Crystal record: KNaInHg (P4/nmm)

This crystal was modelled from SrCaIn2 (Fm-3m) by replacing Ca by Na, then making a 1 + 1 superlattice of In and Hg (001) planes, then replacing Sr by K.

Method
Structure relaxed by PBE in a DFT program. Relaxed separately: the machine-learned potential PET-OMat-S and r2SCAN.

Computing times, on virtual CPUs of a shared Intel Xeon (Granite Rapids) server
Method | k-points | One run
PBE | 7×7×5 | 19 s on 1 CPU
r2SCAN | 7×7×5 | 54 s on 1 CPU
PET-OMat-S | n/a | under 1 s on 1 CPU
One run is the wall time to compute the 8-atom cell from scratch, at fixed geometry with those k-points, plus any analysis of its bands, orbitals and charges, which differs between methods.

The cell's proportions changed by 28% as it relaxed. A machine-learned potential finds that this structure, once disturbed, distorts and gains at least 51 meV per atom. The density of states is a broadened average over interpolated bands, and can be 20% or more from the value at the Fermi level itself.

Structure
The crystal is tetragonal, P4/nmm (No. 129, origin choice 1), with a = 5.135 Å, c = 9.914 Å. Its sites are Na 2c (1/2, 0, 0.262); K 2c (0, 1/2, 0.237); Hg 2a (0, 0, 0); In 2b (0, 0, 1/2).

Properties
Property | PBE | PET-OMat-S | r2SCAN
Formation energy (eV/atom) | −0.102 | −0.108 | −0.120
Volume per atom (Å³) | 32.67 | 32.85 | 30.98
Density of states at E_F (states/eV per atom) | 0.59 | n/a | 0.53

It has no band gap in PBE.

Stability
At 0 K, PET-OMat-S finds a vibration that is very soft or unstable.